Relaxed structures: Hf3TiC2N2

In Hf3TiC2N2, every Ti atom was replaced by Cr, Zr or Mo. Each began in the structure of Hf3TiC2N2, and the atoms and the lattice relaxed within its symmetry.

Hf3ZrC2N2 (P4mm), relaxed in PBE (VASP):
{"group": "P4mm", "cell": {"a": 3.254, "c": 9.251}, "sites": [["C", "1a", 0, 0, 0.251], ["C", "1b", 0.5, 0.5, 0.9956], ["Hf", "1a", 0, 0, 0.003], ["Hf", "1b", 0.5, 0.5, 0.2473], ["Hf", "1b", 0.5, 0.5, 0.7554], ["N", "1a", 0, 0, 0.7487], ["N", "1b", 0.5, 0.5, 0.5046], ["Zr", "1a", 0, 0, 0.4943]]}

Hf3ZrC2N2 (P4mm), held on the lattice of Hf3TiC2N2, relaxed in PBE (VASP):
{"group": "P4mm", "cell": {"a": 3.214, "c": 9.046}, "sites": [["C", "1a", 0, 0, 0.251], ["C", "1b", 0.5, 0.5, 0.9961], ["Hf", "1a", 0, 0, 0.0022], ["Hf", "1b", 0.5, 0.5, 0.2482], ["Hf", "1b", 0.5, 0.5, 0.7541], ["N", "1a", 0, 0, 0.7487], ["N", "1b", 0.5, 0.5, 0.5041], ["Zr", "1a", 0, 0, 0.4956]]}
